Relaxed structures: MgHg3ZnTe5

One point defect at a time was put into MgHg3ZnTe5: Te vacancy (site 4 of 5); Hg vacancy (site 1 of 3). The perfect cell has 30 atoms. Its lattice was held, and the atoms relaxed.

MgHg3ZnTe5 (Cm), relaxed in r2SCAN:
{"group": "Cm", "cell": {"a": 7.907, "b": 4.565, "c": 18.884, "beta": 98.02}, "sites": [["Hg", "2a", 0.001, 0, 0.0027], ["Hg", "2a", 0.0994, 0.5, 0.7976], ["Hg", "2a", 0.1971, 0, 0.5915], ["Mg", "2a", 0.4022, 0, 0.2072], ["Te", "2a", 0.0487, 0.5, 0.6464], ["Te", "2a", 0.1467, 0, 0.4397], ["Te", "2a", 0.2519, 0.5, 0.2564], ["Te", "2a", 0.3526, 0, 0.0576], ["Te", "2a", 0.4508, 0.5, 0.8519], ["Zn", "2a", 0.2997, 0.5, 0.3988]]}

MgHg3ZnTe5 (Cm), relaxed in PBEsol:
{"group": "Cm", "cell": {"a": 7.846, "b": 4.53, "c": 18.723, "beta": 98.03}, "sites": [["Hg", "2a", 0.0008, 0, 0.0024], ["Hg", "2a", 0.0993, 0.5, 0.7976], ["Hg", "2a", 0.1972, 0, 0.5918], ["Mg", "2a", 0.402, 0, 0.2069], ["Te", "2a", 0.0487, 0.5, 0.6465], ["Te", "2a", 0.1469, 0, 0.4401], ["Te", "2a", 0.2521, 0.5, 0.2571], ["Te", "2a", 0.3522, 0, 0.0564], ["Te", "2a", 0.4506, 0.5, 0.8515], ["Zn", "2a", 0.3001, 0.5, 0.3997]]}

MgHg3ZnTe5 (Cm), relaxed in r2SCAN+rVV10:
{"group": "Cm", "cell": {"a": 7.855, "b": 4.535, "c": 18.782, "beta": 98.01}, "sites": [["Hg", "2a", 0.0009, 0, 0.0023], ["Hg", "2a", 0.0994, 0.5, 0.7974], ["Hg", "2a", 0.197, 0, 0.5915], ["Mg", "2a", 0.4021, 0, 0.2071], ["Te", "2a", 0.0487, 0.5, 0.6464], ["Te", "2a", 0.1468, 0, 0.4399], ["Te", "2a", 0.252, 0.5, 0.2568], ["Te", "2a", 0.3526, 0, 0.0575], ["Te", "2a", 0.4508, 0.5, 0.8518], ["Zn", "2a", 0.2999, 0.5, 0.3993]]}

A neutral Te vacancy (site 4 of 5) in MgHg3ZnTe5 (Cm), 30-atom cell, relaxed in r2SCAN:
29
Lattice="-6.8477 3.9535 0 6.8477 3.9535 0 -2.2826 -1.3178 -18.6995" pbc="T T T"
Hg -2.281 -1.295 -18.561
Hg -4.583 2.625 -18.587
Hg 0.02 2.626 -18.561
Te -2.287 1.369 -17.456
Te -4.523 5.242 -17.456
Te -0.037 5.25 -17.454
Mg -2.286 1.502 -14.633
Mg -4.407 5.177 -14.633
Mg -0.157 5.181 -14.631
Te -0.002 0.002 -13.889
Te 2.283 3.951 -13.889
Zn -2.28 3.955 -12.069
Zn -6.846 3.953 -11.196
Zn 2.283 3.955 -11.196
Te -4.511 2.667 -10.595
Te -0.055 2.67 -10.598
Te -2.281 6.525 -10.598
Hg -4.492 2.678 -7.738
Hg -0.093 2.707 -7.746
Hg -2.267 6.473 -7.746
Te -2.281 1.259 -6.662
Te 2.232 1.348 -6.662
Te 0.046 5.298 -6.607
Hg -2.286 1.314 -3.83
Hg 2.278 1.316 -3.83
Hg 0.009 5.276 -3.74
Te -0.003 0.024 -2.698
Te -2.299 3.944 -2.72
Te 2.302 3.939 -2.698

A neutral Te vacancy (site 4 of 5) in MgHg3ZnTe5 (Cm), 30-atom cell, relaxed in PBEsol:
29
Lattice="-6.7947 3.9229 0 6.7947 3.9229 0 -2.2649 -1.3076 -18.5395" pbc="T T T"
Hg -4.527 2.617 -18.427
Hg 0.01 2.604 -18.386
Hg 4.525 2.63 -18.386
Te -2.27 1.353 -17.305
Te -4.494 5.203 -17.305
Te -0.024 5.217 -17.328
Mg -2.269 1.638 -14.463
Mg -4.246 5.062 -14.463
Mg -0.227 5.1 -14.499
Te 0 0.013 -13.824
Te 2.276 3.917 -13.824
Zn -2.277 3.916 -11.787
Zn -6.799 3.919 -11.175
Zn 2.259 3.921 -11.175
Te -4.481 2.643 -10.512
Te -0.065 2.647 -10.52
Te -2.269 6.466 -10.52
Hg -4.476 2.646 -7.661
Hg -0.078 2.67 -7.674
Hg -2.256 6.443 -7.674
Te -2.267 1.253 -6.612
Te 2.217 1.334 -6.612
Te 0.035 5.251 -6.562
Hg -2.27 1.299 -3.785
Hg 2.255 1.308 -3.785
Hg 0.011 5.237 -3.706
Te -0.005 0.024 -2.678
Te -2.28 3.914 -2.71
Te 2.283 3.907 -2.678

A neutral Te vacancy (site 4 of 5) in MgHg3ZnTe5 (Cm), 30-atom cell, relaxed in r2SCAN+rVV10:
29
Lattice="-6.8023 3.9273 0 6.8023 3.9273 0 -2.2674 -1.3091 -18.599" pbc="T T T"
Hg -2.269 -1.288 -18.451
Hg -4.542 2.614 -18.493
Hg 0.018 2.607 -18.451
Te -0.03 5.219 -17.357
Te -2.273 1.361 -17.346
Te -4.493 5.206 -17.346
Mg -2.271 1.573 -14.521
Mg -4.308 5.101 -14.521
Mg -0.194 5.125 -14.54
Te -0.001 0.008 -13.837
Te 2.274 3.922 -13.837
Zn -2.274 3.924 -11.966
Zn -6.804 3.925 -11.164
Zn 2.265 3.927 -11.164
Te -0.071 2.658 -10.554
Te -2.269 6.465 -10.554
Te -4.475 2.653 -10.546
Hg -4.457 2.663 -7.7
Hg -0.11 2.703 -7.713
Hg -2.249 6.408 -7.713
Te -2.267 1.237 -6.636
Te 2.205 1.346 -6.636
Te 0.053 5.267 -6.562
Hg -2.272 1.301 -3.819
Hg 2.258 1.309 -3.819
Hg 0.011 5.243 -3.701
Te -0.004 0.03 -2.678
Te -2.29 3.915 -2.712
Te 2.291 3.909 -2.678

A neutral Hg vacancy (site 1 of 3) in MgHg3ZnTe5 (Cm), 30-atom cell, relaxed in r2SCAN:
29
Lattice="-6.8477 3.9535 0 6.8477 3.9535 0 -2.2826 -1.3178 -18.6995" pbc="T T T"
Hg -4.561 2.636 -18.309
Hg 0.003 2.639 -18.309
Te -2.279 1.056 -17.78
Te 2.512 1.45 -17.781
Te -0.225 5.405 -17.78
Mg -2.282 1.306 -14.975
Mg 2.293 1.324 -14.976
Mg -0.01 5.278 -14.975
Te 0.01 0.006 -13.974
Te -2.282 3.942 -13.975
Te 2.273 3.959 -13.975
Zn 0.003 0.002 -11.31
Zn -2.284 3.947 -11.312
Zn 2.276 3.955 -11.312
Te -4.566 2.634 -10.494
Te -0.002 2.636 -10.494
Te 4.562 2.634 -10.507
Hg 4.569 2.638 -7.654
Hg -4.567 2.637 -7.638
Hg 0.001 2.634 -7.638
Te -2.282 1.315 -6.575
Te 2.285 1.319 -6.576
Te -0.002 5.273 -6.575
Hg -2.225 1.283 -3.682
Hg 2.222 1.283 -3.685
Hg -0.001 5.339 -3.682
Te -2.284 3.953 -2.696
Te 2.281 3.952 -2.696
Te -0.001 0 -2.573

A neutral Hg vacancy (site 1 of 3) in MgHg3ZnTe5 (Cm), 30-atom cell, relaxed in PBEsol:
29
Lattice="-6.7947 3.9229 0 6.7947 3.9229 0 -2.2649 -1.3076 -18.5395" pbc="T T T"
Hg -4.525 2.616 -18.206
Hg 0.003 2.619 -18.206
Te -2.262 1.013 -17.682
Te 2.523 1.456 -17.683
Te -0.253 5.381 -17.682
Mg -2.264 1.296 -14.879
Mg 2.275 1.314 -14.88
Mg -0.01 5.237 -14.879
Te -2.264 3.912 -13.851
Te 2.256 3.929 -13.851
Te 0.011 0.006 -13.848
Zn 0.003 0.002 -11.199
Zn -2.267 3.916 -11.203
Zn 2.258 3.925 -11.203
Te -4.531 2.613 -10.388
Te -0.003 2.616 -10.388
Te 4.525 2.613 -10.401
Hg -4.528 2.615 -7.554
Hg 0.001 2.617 -7.554
Hg 4.531 2.616 -7.57
Te -2.262 1.304 -6.495
Te 2.264 1.307 -6.496
Te -0.002 5.235 -6.495
Hg -2.191 1.264 -3.634
Hg 2.19 1.264 -3.636
Hg -0.002 5.316 -3.634
Te -2.266 3.922 -2.671
Te 2.263 3.922 -2.671
Te 0 0 -2.471

A neutral Hg vacancy (site 1 of 3) in MgHg3ZnTe5 (Cm), 30-atom cell, relaxed in r2SCAN+rVV10:
29
Lattice="-6.8023 3.9273 0 6.8023 3.9273 0 -2.2674 -1.3091 -18.599" pbc="T T T"
Hg -4.53 2.618 -18.231
Hg 0.002 2.622 -18.231
Te -2.264 1.019 -17.714
Te 2.52 1.455 -17.715
Te -0.25 5.385 -17.714
Mg -2.267 1.293 -14.917
Mg 2.28 1.316 -14.918
Mg -0.014 5.245 -14.917
Te 0.012 0.007 -13.901
Te -2.268 3.913 -13.904
Te 2.255 3.934 -13.904
Zn 0.004 0.002 -11.245
Zn -2.27 3.919 -11.249
Zn 2.259 3.929 -11.249
Te -4.536 2.616 -10.431
Te -0.003 2.619 -10.431
Te 4.531 2.616 -10.447
Hg -4.534 2.619 -7.591
Hg 0.001 2.618 -7.591
Hg 4.538 2.62 -7.611
Te -2.265 1.305 -6.521
Te 2.269 1.31 -6.523
Te -0.002 5.241 -6.521
Hg -2.195 1.266 -3.651
Hg 2.194 1.267 -3.654
Hg -0.001 5.32 -3.651
Te -2.269 3.927 -2.676
Te 2.266 3.927 -2.676
Te 0.001 0 -2.494
